Rh2ZnSi2 (P4/mbm)

Rh2ZnSi2 was built from Rh2PdSi2 (P4/mbm) by replacing Pd by Zn.

How was it computed?
r2SCAN: meta-GGA DFT, gave the structure
HSE06: hybrid DFT, relaxed for itself
PBEsol: plane-wave DFT, relaxed for itself
SevenNet-0: machine-learned potential, relaxed for itself

Computing times, on virtual CPUs of a shared AMD EPYC server
Method | k-points | One run
r2SCAN | 5×5×11 | 46 s on 1 CPU
PBEsol | 5×5×11 | 21 s on 1 CPU
r2SCAN+rVV10 | 5×5×11 | 32 s on 1 CPU
HSE06 | 5×5×10 | 60 s on 6 CPUs
HISS | 5×5×10 | 56 s on 6 CPUs
SevenNet-0 | n/a | under 1 s on 1 CPU
One run is the wall time to compute the 10-atom cell from scratch, at fixed geometry with those k-points, plus any analysis of its bands, orbitals and charges, which differs between methods.

A machine-learned potential finds that this structure, once disturbed, distorts and gains at least 75 meV per atom. HSE06 tends to make a metal's bands too wide and its moments too large, so a GGA is often nearer to measurement. The density of states is a broadened average over interpolated bands, and can be 20% or more from the value at the Fermi level itself.

What does the calculation predict?
Property | Method and value
Formation energy (eV/atom) | r2SCAN gives −0.455, HSE06 gives −0.620, PBEsol gives −0.506, SevenNet-0 gives −0.583
Volume per atom (Å³) | r2SCAN gives 13.55, HSE06 gives 13.45, PBEsol gives 13.49, SevenNet-0 gives 14.14
Density of states at E_F (states/eV per atom) | r2SCAN gives 0.39, HSE06 gives 0.31, PBEsol gives 0.41
Highest phonon at Γ (cm⁻¹) | HSE06 gives 450, PBEsol gives 442, SevenNet-0 gives 373

It has no band gap in r2SCAN. It has none in HSE06 or HISS either. The hybrid HISS in a DFT program disagrees on the density of states at E_F, giving 0.11 states/eV per atom.

What is known of its stability?
At 0 K, PBEsol finds it unstable, with imaginary vibration at the zone centre (down to 55i cm⁻¹).

Where are the atoms?
The crystal is tetragonal (P4/mbm). Its primitive cell in POSCAR format:
Rh2ZnSi2
1.0
7.0114 0 0
0 7.0114 0
0 0 2.7564
Si Rh Zn
4 4 2
Direct
0.3566 0.8566 0.5
0.6434 0.1434 0.5
0.1434 0.3566 0.5
0.8566 0.6434 0.5
0.1498 0.6498 0
0.8502 0.3502 0
0.3502 0.1498 0
0.6498 0.8502 0
0 0 0.5
0.5 0.5 0.5